Crystal record: SrMnV2O8 (P21/m)

The starting structure is that of BaV3O8 (P21/m), with the V on one of its sites replaced by Mn, and Ba replaced by Sr.

Method
VASP relaxed the atoms and the lattice in PBE+U, with PBE PAW potentials (O, V_pv, Mn_pv, Sr_sv), a 520 eV cutoff, Gaussian smearing of 0.05 eV, U = 3.25 eV on V d, U = 3.9 eV on Mn d and 3×4×3 k-points along the computed cell's own vectors. r2SCAN was run once at that geometry, with no U, from the same starting spins. The spins are collinear and spin–orbit coupling is left out, so no moment has an orbital part. An atom's moment is the part within a sphere round it, so the atoms' moments needn't add up to the cell's. In a test, such moments on V to Ni lay typically 0.2 to 0.4 μB from measured ordered moments. In a test, a search of spin orders like the one below ended with antiparallel spins for three in four known antiferromagnets, and with parallel ones for seven in eight ferromagnets.

Computing times, on virtual CPUs of a shared Intel Xeon server
Method | k-points | Work | Runs | Total CPU time
PBE+U (VASP) | 3×4×3 | 1 cell of 24 atoms, relaxed | 6 | 5 h
r2SCAN (VASP) | 3×4×3 | 1 cell of 24 atoms, fixed geometry | 1 | 1.8 h
A total includes any relaxation, mostly from another method's geometry, and further runs for band edges, spin states, other properties or references, whose cells and meshes can differ.

A machine-learned potential finds that the relaxed structure, once disturbed, distorts and gains about 32 meV per atom or more. The PBE+U formation energy is against the pure elements, each relaxed by the same method but with no U on V or Mn. It includes the fitted corrections of Wang et al. (2021) that the Materials Project uses: −0.687 eV for each O, −1.700 eV for each V and −1.668 eV for each Mn. In a test on known compounds, such values lay typically 0.05 eV per atom from measured enthalpies, and over 0.18 in one case of ten. It doesn't show whether the crystal is stable against other compounds.

Structure
The crystal is monoclinic, P21/m (No. 11), with a = 7.435 Å, b = 5.492 Å, c = 8.735 Å, β = 104.4°. These and the sites are of the conventional cell, and the computed one has 24 atoms.

Element | Site | Position | Spin moment in PBE+U (μB) | Spin moment in r2SCAN (μB)
O | 4f | 0.0040, 0.5105, 0.2761 | 0.00 | 0.00
O | 4f | 0.3724, 0.5163, 0.2614 | −0.06 | −0.03
O | 2e | 0.0964, 3/4, 0.0225 | −0.01 | 0.00
O | 2e | 0.6663, 3/4, 0.0470 | −0.14 | −0.07
O | 2e | 0.7357, 1/4, 0.5104 | −0.02 | −0.02
O | 2e | 0.6715, 1/4, 0.1879 | 0.01 | 0.03
V | 2e | 0.8963, 1/4, 0.1668 | 0.08 | 0.09
V | 2e | 0.1978, 3/4, 0.2941 | 0.11 | 0.13
Mn | 2e | 0.3951, 1/4, 0.1487 | 3.01 | 2.77
Sr | 2e | 0.3003, 1/4, 0.6723 | 0.00 | 0.00

Results
Property | Method and value
Net spin moment of the 24-atom cell | PBE+U gives 6.00 μB, r2SCAN gives 6.00 μB
Formation energy | PBE+U gives −2.290 eV/atom
Volume | PBE+U gives 14.39 Å³ per atom

In PBE+U the state given has parallel spins, and a gap at the computed k-points. Its spins started with sizes of 3 μB on V and 5 μB on Mn. The crystal was first relaxed from a start with parallel spins, and one other pattern of signs was then tried at that geometry. The first state is the one given. The other had antiparallel spins that cancel, and lay within 1 meV per atom of Mn of it, above or below. So small a difference leaves the true order open. The relaxation kept the symmetry of the atoms and their starting spins. Any distortions of under 0.02 Å were then averaged out.